Relaxed structures: B3NPAs

In B3NPAs, every B atom was replaced by Al, Ga or In. Each began in the structure of B3NPAs, and the atoms and the lattice relaxed within its symmetry.

B3NPAs (Cm), unstable to distortion according to a learned potential, relaxed in TPSS (VASP) (doubtful: the result may have an error that comes from the set-up or the analysis):
{"group": "Cm", "cell": {"a": 16.017, "b": 3.108, "c": 5.372, "beta": 109.45}, "sites": [["As", "2a", 0.0384, 0, 0.375], ["As", "2a", 0.2097, 0.5, 0.3702], ["B", "2a", 0.0041, 0.5, 0.555], ["B", "2a", 0.149, 0.5, 0.9727], ["B", "2a", 0.1673, 0, 0.5051], ["B", "2a", 0.3428, 0.5, 0.535], ["B", "2a", 0.3443, 0, 0.9857], ["B", "2a", 0.4905, 0.5, 0.9621], ["N", "2a", 0.036, 0.5, 0.8686], ["N", "2a", 0.382, 0.5, 0.8627], ["P", "2a", 0.205, 0, 0.8697], ["P", "2a", 0.3809, 0, 0.3883]]}

Ga3NPAs (Cm), relaxed in PBEsol (VASP) (doubtful: the result may have an error that comes from the set-up or the analysis):
{"group": "Cm", "cell": {"a": 19.179, "b": 3.665, "c": 6.426, "beta": 109.36}, "sites": [["As", "2a", 0.0375, 0, 0.3657], ["As", "2a", 0.21, 0.5, 0.3685], ["Ga", "2a", 0.0034, 0.5, 0.5485], ["Ga", "2a", 0.1483, 0.5, 0.9766], ["Ga", "2a", 0.1664, 0, 0.5125], ["Ga", "2a", 0.3411, 0.5, 0.5356], ["Ga", "2a", 0.3458, 0, 0.9792], ["Ga", "2a", 0.4934, 0.5, 0.9596], ["N", "2a", 0.0358, 0.5, 0.8733], ["N", "2a", 0.3809, 0.5, 0.8666], ["P", "2a", 0.209, 0, 0.8846], ["P", "2a", 0.3784, 0, 0.3791]]}

In3NPAs (Cm), relaxed in PBEsol (VASP) (doubtful: the result may have an error that comes from the set-up or the analysis):
{"group": "Cm", "cell": {"a": 20.831, "b": 3.951, "c": 6.984, "beta": 109.41}, "sites": [["As", "2a", 0.0374, 0, 0.3611], ["As", "2a", 0.2097, 0.5, 0.3687], ["In", "2a", 0.0027, 0.5, 0.5426], ["In", "2a", 0.149, 0.5, 0.9785], ["In", "2a", 0.1663, 0, 0.5176], ["In", "2a", 0.3401, 0.5, 0.5339], ["In", "2a", 0.3461, 0, 0.9797], ["In", "2a", 0.4942, 0.5, 0.9587], ["N", "2a", 0.0357, 0.5, 0.8737], ["N", "2a", 0.3805, 0.5, 0.8694], ["P", "2a", 0.2111, 0, 0.8913], ["P", "2a", 0.3772, 0, 0.3748]]}

In3NPAs (Cm), relaxed in TPSS (VASP) (doubtful: the result may have an error that comes from the set-up or the analysis):
{"group": "Cm", "cell": {"a": 21.072, "b": 3.995, "c": 7.06, "beta": 109.49}, "sites": [["As", "2a", 0.0373, 0, 0.3608], ["As", "2a", 0.2095, 0.5, 0.3696], ["In", "2a", 0.0027, 0.5, 0.542], ["In", "2a", 0.1492, 0.5, 0.9791], ["In", "2a", 0.166, 0, 0.5172], ["In", "2a", 0.3399, 0.5, 0.5336], ["In", "2a", 0.3464, 0, 0.98], ["In", "2a", 0.4943, 0.5, 0.958], ["N", "2a", 0.0358, 0.5, 0.8735], ["N", "2a", 0.3806, 0.5, 0.8696], ["P", "2a", 0.211, 0, 0.8908], ["P", "2a", 0.3773, 0, 0.3758]]}
